Relaxed structures: Co4N

A uniaxial stress strained Co4N along [111]. Positive strain is tensile. The atoms and the rest of the lattice relaxed, so that the only stress is the imposed one.

Co4N (Pm-3m), +0.8% uniaxial strain along [111], spin-polarized, relaxed in PBEsol (VASP):
{"group": "R-3m", "cell": {"a": 5.175, "c": 6.406}, "sites": [["Co", "3b", 0, 0, 0.5], ["Co", "9d", 0, 0.5, 0.5], ["N", "3a", 0, 0, 0]]}

Co4N (Pm-3m), +1.6% uniaxial strain along [111], spin-polarized, relaxed in PBEsol (VASP):
{"group": "R-3m", "cell": {"a": 5.161, "c": 6.457}, "sites": [["Co", "3b", 0, 0, 0.5], ["Co", "9d", 0, 0.5, 0.5], ["N", "3a", 0, 0, 0]]}

Co4N (Pm-3m), +2.4% uniaxial strain along [111], spin-polarized, relaxed in PBEsol (VASP):
{"group": "R-3m", "cell": {"a": 5.148, "c": 6.508}, "sites": [["Co", "3b", 0, 0, 0.5], ["Co", "9d", 0, 0.5, 0.5], ["N", "3a", 0, 0, 0]]}

Co4N (Pm-3m), +2.4% uniaxial strain along [111], other dimensions held, spin-polarized, relaxed in PBEsol (VASP):
{"group": "R-3m", "cell": {"a": 5.189, "c": 6.508}, "sites": [["Co", "3b", 0, 0, 0.5], ["Co", "9d", 0, 0.5, 0.5], ["N", "3a", 0, 0, 0]]}
